Relaxed structures: SrAlGeH

Biaxial strain was applied to SrAlGeH in the (10-10) plane. Positive strain is tensile. Indices refer to the conventional cell of the ordered crystal (P3m1). The atoms and the rest of the lattice relaxed, so that the only stress is the imposed one.

SrAlGeH (P3m1), relaxed in MS2 (GPAW):
{"group": "P3m1", "cell": {"a": 4.244, "c": 4.969}, "sites": [["Al", "1a", 0, 0, 0.4572], ["Ge", "1b", "1/3", "2/3", 0.5624], ["H", "1a", 0, 0, 0.1082], ["Sr", "1c", "2/3", "1/3", 0.0014]]}

SrAlGeH (P3m1), relaxed in rev-vdW-DF2 (CP2K):
{"group": "P3m1", "cell": {"a": 4.272, "c": 4.993}, "sites": [["Al", "1a", 0, 0, 0.4565], ["Ge", "1b", "1/3", "2/3", 0.5639], ["H", "1a", 0, 0, 0.1059], ["Sr", "1c", "2/3", "1/3", 0.0029]]}

SrAlGeH (P3m1), -1% biaxial strain in the (10-10) plane, relaxed in r2SCAN (VASP):
{"group": "Cm", "cell": {"a": 7.376, "b": 4.197, "c": 4.94, "beta": 90.3}, "sites": [["Al", "2a", 0.4998, 0.5, 0.4587], ["Ge", "2a", 0.3323, 0, 0.5596], ["H", "2a", 0.0001, 0, 0.1095], ["Sr", "2a", 0.1678, 0.5, 0.0014]]}

SrAlGeH (P3m1), -1% biaxial strain in the (10-10) plane, relaxed in PBEsol (VASP):
{"group": "Cm", "cell": {"a": 7.366, "b": 4.19, "c": 4.791, "beta": 90.3}, "sites": [["Al", "2a", 0.4999, 0.5, 0.4636], ["Ge", "2a", 0.3323, 0, 0.5616], ["H", "2a", 0, 0, 0.0974], ["Sr", "2a", 0.1678, 0.5, 0.0065]]}

SrAlGeH (P3m1), -1% biaxial strain in the (10-10) plane, relaxed in MS2 (GPAW):
{"group": "Cm", "cell": {"a": 7.385, "b": 4.202, "c": 4.919, "beta": 90.32}, "sites": [["Al", "2a", 0.4999, 0.5, 0.458], ["Ge", "2a", 0.3324, 0, 0.5626], ["H", "2a", 0.5, 0.5, 0.1061], ["Sr", "2a", 0.1678, 0.5, 0.0026]]}

SrAlGeH (P3m1), +1% biaxial strain in the (10-10) plane, relaxed in r2SCAN (GPAW):
{"group": "Cm", "cell": {"a": 7.319, "b": 4.287, "c": 5.044, "beta": 90.31}, "sites": [["Al", "2a", 0.4997, 0.5, 0.4567], ["Ge", "2a", 0.1657, 0.5, 0.5608], ["H", "2a", 0.0001, 0, 0.1129], ["Sr", "2a", 0.3345, 0, 0.9988]]}

SrAlGeH (P3m1), +1% biaxial strain in the (10-10) plane, relaxed in PBEsol (VASP):
{"group": "Cm", "cell": {"a": 7.295, "b": 4.274, "c": 4.888, "beta": 90.3}, "sites": [["Al", "2a", 0.0001, 0, 0.5387], ["Ge", "2a", 0.3343, 0, 0.4383], ["H", "2a", 0.5, 0.5, 0.8981], ["Sr", "2a", 0.1655, 0.5, 0.9957]]}

SrAlGeH (P3m1), +1% biaxial strain in the (10-10) plane, relaxed in MS2 (GPAW):
{"group": "Cm", "cell": {"a": 7.317, "b": 4.287, "c": 5.018, "beta": 90.32}, "sites": [["Al", "2a", 0.4998, 0.5, 0.4563], ["Ge", "2a", 0.1657, 0.5, 0.5623], ["H", "2a", 0, 0, 0.1102], ["Sr", "2a", 0.3345, 0, 0.0003]]}

SrAlGeH (P3m1), +2% biaxial strain in the (10-10) plane, relaxed in r2SCAN (VASP):
{"group": "Cm", "cell": {"a": 7.277, "b": 4.324, "c": 5.09, "beta": 90.62}, "sites": [["Al", "2a", 0.4994, 0.5, 0.4562], ["Ge", "2a", 0.1647, 0.5, 0.5598], ["H", "2a", 0.0002, 0, 0.1154], ["Sr", "2a", 0.3357, 0, 0.9978]]}

SrAlGeH (P3m1), +2% biaxial strain in the (10-10) plane, relaxed in PBEsol (VASP):
{"group": "Cm", "cell": {"a": 7.26, "b": 4.317, "c": 4.936, "beta": 90.62}, "sites": [["Al", "2a", 0.0003, 0, 0.5397], ["Ge", "2a", 0.3353, 0, 0.4383], ["H", "2a", 0.5, 0.5, 0.896], ["Sr", "2a", 0.1644, 0.5, 0.9968]]}

SrAlGeH (P3m1), +2% biaxial strain in the (10-10) plane, relaxed in LDA (GPAW):
{"group": "Cm", "cell": {"a": 7.201, "b": 4.283, "c": 4.867, "beta": 90.64}, "sites": [["Al", "2a", 0.0002, 0, 0.5393], ["Ge", "2a", 0.3353, 0, 0.4368], ["H", "2a", 0.0001, 0, 0.8985], ["Sr", "2a", 0.1644, 0.5, 0.9962]]}

SrAlGeH (P3m1), +2% biaxial strain in the (10-10) plane, relaxed in MS2 (GPAW):
{"group": "Cm", "cell": {"a": 7.284, "b": 4.329, "c": 5.068, "beta": 90.64}, "sites": [["Al", "2a", 0.4996, 0.5, 0.4556], ["Ge", "2a", 0.1648, 0.5, 0.5621], ["H", "2a", 0, 0, 0.1123], ["Sr", "2a", 0.3356, 0, 0.9993]]}

SrAlGeH (P3m1), +2% biaxial strain in the (10-10) plane, relaxed in rev-vdW-DF2 (CP2K):
{"group": "Cm", "cell": {"a": 7.332, "b": 4.357, "c": 5.092, "beta": 90.63}, "sites": [["Al", "2a", 0.4995, 0.5, 0.4549], ["Ge", "2a", 0.1649, 0.5, 0.5635], ["H", "2a", 0.5, 0.5, 0.1099], ["Sr", "2a", 0.3356, 0, 0.0009]]}

SrAlGeH (P3m1), +2% biaxial strain in the (10-10) plane, other dimensions held, relaxed in r2SCAN (GPAW):
{"group": "Cm", "cell": {"a": 7.352, "b": 4.33, "c": 5.094, "beta": 90.0}, "sites": [["Al", "2a", 0.4995, 0.5, 0.4561], ["Ge", "2a", 0.165, 0.5, 0.5605], ["H", "2a", 0.0006, 0, 0.115], ["Sr", "2a", 0.3349, 0, 0.9976]]}

SrAlGeH (P3m1), +2% biaxial strain in the (10-10) plane, other dimensions held, relaxed in PBEsol (VASP):
{"group": "Cm", "cell": {"a": 7.33, "b": 4.317, "c": 4.936, "beta": 90.0}, "sites": [["Al", "2a", 0.0003, 0, 0.5395], ["Ge", "2a", 0.335, 0, 0.4386], ["H", "2a", 0.4995, 0.5, 0.8959], ["Sr", "2a", 0.1652, 0.5, 0.9968]]}

SrAlGeH (P3m1), +2% biaxial strain in the (10-10) plane, other dimensions held, relaxed in MS2 (GPAW):
{"group": "Cm", "cell": {"a": 7.351, "b": 4.329, "c": 5.068, "beta": 90.0}, "sites": [["Al", "2a", 0.4996, 0.5, 0.4556], ["Ge", "2a", 0.1651, 0.5, 0.5619], ["H", "2a", 0.0004, 0, 0.1124], ["Sr", "2a", 0.3348, 0, 0.9992]]}
